Computed properties of FeCoNi (P4/mmm)

The starting structure is that of Ni (Fm-3m), with 1/3 of the Ni replaced by Fe and 1/3 of the Ni replaced by Co in one ordered arrangement.

Structure relaxed by r2SCAN in the program VASP. Relaxed separately: PBEsol (VASP) and the machine-learned potential MACE-MPA-0.

Computing times, on virtual CPUs of a shared Intel Xeon server
Method | k-points | One run
r2SCAN (VASP) | 16×16×4 | not given
PBEsol (VASP) | 16×16×4 | not given
MACE-MPA-0 | n/a | under 1 s on 1 CPU
PBEsol+DMFT (w2dynamics) | 14×14×4 | 11 min on 16 CPUs
One run is the wall time to compute the 6-atom cell from scratch, at fixed geometry with those k-points, plus any analysis of its bands, orbitals and charges, which differs between methods. DMFT's k-points and times are for primitive cells, which can have fewer atoms, and one run covers its bands and all the iterations of its loop.

r2SCAN tends to overstate a metal's moments. Bulk FeCoNi was computed with parallel spins. At its relaxed geometry under PBEsol, the lower of two antiparallel starts ends about 15 meV per magnetic atom higher, and no other order was tried.

The crystal is tetragonal (P4/mmm). Its primitive cell in JSON:
{"lattice_angstrom": [[2.4664, 0.0, 0.0], [0.0, 2.4664, 0.0], [0.0, 0.0, 10.8957]], "species": ["Fe", "Fe", "Co", "Co", "Ni", "Ni"], "fractional": [[0.5, 0.5, 0.3287], [0.5, 0.5, 0.6713], [0.5, 0.5, 0.0], [0.0, 0.0, 0.5], [0.0, 0.0, 0.8389], [0.0, 0.0, 0.1611]]}

Property | Method and value
Formation energy (eV/atom) | r2SCAN gives −0.034, PBEsol gives 0.007, MACE-MPA-0 gives 0.010
Spin moment per atom (μB) | r2SCAN gives 1.77, PBEsol gives 1.55
Volume per atom (Å³) | r2SCAN gives 11.05, PBEsol gives 10.61, MACE-MPA-0 gives 11.29
Bulk modulus (GPa) | PBEsol gives 209, MACE-MPA-0 gives 178

It has no band gap in r2SCAN, and the states at the Fermi level are mainly Co d, Fe d and Ni d. Dynamical mean-field theory (PBEsol+DMFT in w2dynamics; U = 7.3 eV and J = 0.88 eV on Co d; U = 6.6 eV and J = 0.82 eV on Fe d; U = 8.5 eV and J = 0.93 eV on Ni d) describes the paramagnet at 600 K. Such results depend on U and J. The paramagnet is a bad metal, in which d electrons of Fe scatter too strongly to form quasiparticles, so it has no mass enhancement. It has unscreened d moments of up to 2.1 μB.

A sample of this composition has been made, with a cell that fits Fm-3m (quoted by Samolyuk et al., 2018).

At 0 K, PBEsol finds no imaginary vibration at the zone centre.